Relaxed structures: ScAs

One point defect at a time was put into ScAs: Sc vacancy; Cu interstitial. The perfect cell has 32 atoms. Its lattice was held, and the atoms relaxed.

A neutral Sc vacancy in ScAs (Fm-3m), 32-atom cell, relaxed in r2SCAN (VASP):
{"group": "Im-3m", "cell": {"a": 10.965}, "sites": [["As", "8c", 0.25, 0.25, 0.25], ["As", "12d", 0, 0.25, 0.5], ["As", "12e", 0, 0, 0.2506], ["Sc", "6b", 0, 0, 0.5], ["Sc", "24h", 0, 0.2479, 0.2479]]}

A neutral Cu interstitial in ScAs (Fm-3m), 32-atom cell, relaxed in r2SCAN (VASP):
{"group": "I-43m", "cell": {"a": 10.965}, "sites": [["As", "8c", 0.1252, 0.1252, 0.1252], ["As", "24g", 0.1214, 0.3737, 0.3737], ["Cu", "2a", 0, 0, 0], ["Sc", "8c", 0.1363, 0.1363, 0.8637], ["Sc", "24g", 0.1233, 0.1233, 0.3741]]}

A neutral Cu interstitial in ScAs (Fm-3m), 32-atom cell, relaxed in PBEsol (Quantum ESPRESSO):
{"group": "I-43m", "cell": {"a": 10.828}, "sites": [["As", "8c", 0.1257, 0.1257, 0.1257], ["As", "24g", 0.121, 0.3737, 0.3737], ["Cu", "2a", 0, 0, 0], ["Sc", "8c", 0.1363, 0.1363, 0.8637], ["Sc", "24g", 0.1233, 0.1233, 0.3741]]}
